La3Ru2Si3 (C2/m)

La3Ru2Si3 was modelled from La3Ru2Sn3 (C2/m) by replacing Sn by Ge, then replacing Ge by Si.

Our DFT code relaxed the cell in r2SCAN, with our DFT code's soft PAW datasets, plane waves to 500 eV, Gaussian smearing of 0.1 eV. That geometry also served for the hybrid HSE06 (our DFT code). A copy was also relaxed with PBEsol (our DFT code) and the machine-learned potential PET-OMat-S.

Computing times, on virtual CPUs of a shared AMD EPYC server
Method | k-points | One run
r2SCAN (our DFT code) | 9×9×7 | 2.8 min on 1 CPU
r2SCAN (VASP) | 9×9×7 | not given
PBEsol (our DFT code) | 9×9×7 | 1.9 min on 1 CPU
r2SCAN+D3(BJ) (our DFT code) | 9×9×7 | 91 s on 1 CPU
HSE06 (our DFT code) | 7×7×6 | 58 s on 8 CPUs
HSE03 (our DFT code) | 7×7×6 | 48 s on 8 CPUs
PET-OMat-S | n/a | under 1 s on 1 CPU
PBEsol+DMFT (w2dynamics) | 8×6×8 | not given
One run is the wall time to compute the 8-atom cell from scratch, at fixed geometry with those k-points, plus any analysis of its bands, orbitals and charges, which differs between methods. DMFT's k-points and times are for primitive cells, which can have fewer atoms, and one run covers its bands and all the iterations of its loop.

A machine-learned potential finds that this structure, once disturbed, distorts and gains at least 20 meV per atom. HSE06 tends to make a metal's bands too wide and its moments too large, so a GGA is often nearer to measurement. The density of states is a broadened average over interpolated bands, and can be 20% or more from the value at the Fermi level itself.

data_La3Ru2Si3
_symmetry_space_group_name_H-M 'C2/m'
_symmetry_Int_Tables_number 12
_cell_length_a 16.253
_cell_length_b 4.408
_cell_length_c 5.315
_cell_angle_alpha 90
_cell_angle_beta 101.49
_cell_angle_gamma 90
loop_
_atom_site_label
_atom_site_fract_x
_atom_site_fract_y
_atom_site_fract_z
Ru1 0.2039 0 0.0844
Si1 0 0.5 0.5
Si2 0.6564 0 0.0381
La1 0 0 0
La2 0.156 0 0.5604

Property | Method and value
Formation energy (eV/atom) | r2SCAN gives −0.648, PBEsol gives −0.585, PET-OMat-S gives −0.567
Volume per atom (Å³) | r2SCAN gives 23.32, PBEsol gives 22.06, PET-OMat-S gives 23.18
Bulk modulus (GPa) | PBEsol gives 70, PET-OMat-S gives 64
Density of states at E_F (states/eV per atom) | r2SCAN gives 0.39, HSE06 gives 0.29, PBEsol gives 0.52
Shear modulus (GPa) | PBEsol gives 36, PET-OMat-S gives 29
Debye temperature from elasticity (K) | PBEsol gives 277, PET-OMat-S gives 250

It has no band gap in r2SCAN. It has none in HSE06 or HSE03 either. Dynamical mean-field theory (PBEsol+DMFT in w2dynamics; U = 4.7 eV and J = 0.62 eV on Ru d; no 4f states) describes the paramagnet at 600 K. Such results depend on U and J. The paramagnet is a Fermi liquid. It has a mass enhancement of 1.0 and no large unscreened d moment.

At 0 K, PBEsol finds it unstable, with imaginary vibration at the zone centre (down to 52i cm⁻¹).